Relaxed structures: AgNbO3

In AgNbO3, every Ag atom was replaced by Na or Cu. Each began in the structure of AgNbO3, and the atoms and the lattice relaxed within its symmetry.

NaNbO3 (Cmcm), held on the lattice of AgNbO3, relaxed in PBEsol (VASP):
{"group": "Cmcm", "cell": {"a": 7.741, "b": 7.824, "c": 7.845}, "sites": [["Na", "4c", 0, 0.0102, 0.25], ["Na", "4c", 0, 0.4964, 0.75], ["Nb", "8d", 0.25, 0.25, 0], ["O", "8e", 0.2091, 0.5, 0], ["O", "8f", 0, 0.2107, 0.5368], ["O", "8g", 0.2125, 0.2442, 0.25]]}
